Crystal record: LaBS3 (C2/m)

The starting structure is a calculated one from the Alexandria database (agm005752619).

Method
r2SCAN: meta-GGA DFT (our DFT code), gave the structure
G0W0@HSE06: many-body GW (VASP), at the r2SCAN geometry
PBEsol: plane-wave DFT (our DFT code), relaxed for itself

Computing times, on virtual CPUs of a shared AMD EPYC server
Method | k-points | One run
r2SCAN (our DFT code) | 4×4×6 | 42 s on 1 CPU
PBEsol (our DFT code) | 4×4×6 | 23 s on 1 CPU
r2SCAN+D3(BJ)-ATM+SOC (our DFT code) | 4×4×6 | 44 s on 2 CPUs
HSE06 (VASP) | 2×2×3 | not given
B3LYP+SOC (our DFT code) | 2×2×3 | 2.6 min on 1 CPU
G0W0@HSE06 (VASP) | 2×2×4 | not given
evGW0@r2SCAN (VASP) | 2×2×4 | not given
HSE06+BSE (VASP) | 4×4×6 | not given
One run is the wall time to compute the 10-atom cell from scratch, at fixed geometry with those k-points, plus any analysis of its bands, orbitals and charges, which differs between methods. The time of a method with +BSE in its name includes its semilocal bands and screening, but not the run whose gap it borrows.

The G0W0@HSE06 gap is rough, as its basis and k-mesh aren't fully converged. The formation energy's elemental references include the S8 molecule.

Structure
The crystal is monoclinic (C2/m). Its primitive cell in fractional coordinates:
a, b, c = 6.637, 6.637, 4.575 Å; α, β, γ = 91.52°, 91.52°, 77.5°
B 0.6606 0.3394 0
B 0.3394 0.6606 0
S 0.4026 0.4026 0.2109
S 0.5974 0.5974 0.7891
S 0.9086 0.3289 0.2243
S 0.0914 0.6711 0.7757
S 0.6711 0.0914 0.7757
S 0.3289 0.9086 0.2243
La 0.2013 0.2013 0.7371
La 0.7987 0.7987 0.2629

Properties
Property | Method and value
Band gap (eV) | r2SCAN gives 2.28, G0W0@HSE06 gives 3.33, PBEsol gives 1.71
Formation energy (eV/atom) | r2SCAN gives −1.480, PBEsol gives −1.321
Volume per atom (Å³) | r2SCAN gives 19.67, PBEsol gives 18.75
Mean static permittivity | r2SCAN gives 17.9, PBEsol gives 19.8

In r2SCAN the valence edge is mainly S p. The self-consistent evGW0@r2SCAN in the program VASP gives a band gap of 3.73 eV. TASK in the program GPAW has no result, as it didn't converge within the allowed steps. Excitons were added by the Bethe-Salpeter equation (HSE06+BSE, in VASP), on r2SCAN bands moved rigidly to the gap of HSE06. The equation's k-mesh and limited bands can put its refractive index 5% off, or 10% near the absorption edge. HSE06's gap is often 1 to 3 eV too narrow in a wide-gap crystal, and about 1 eV in a thin film, which puts the excitons too low by as much, and an index up to 15% too high. In HSE06+BSE, the mean refractive index at 589 nm is 2.86.

Experiment
A sample of this composition has been made, with a cell that fits Pna21 (Breton et al., 2022).

Stability
At 0 K, r2SCAN finds no imaginary vibration at the zone centre, though PBEsol finds almost no stiffness against one strain.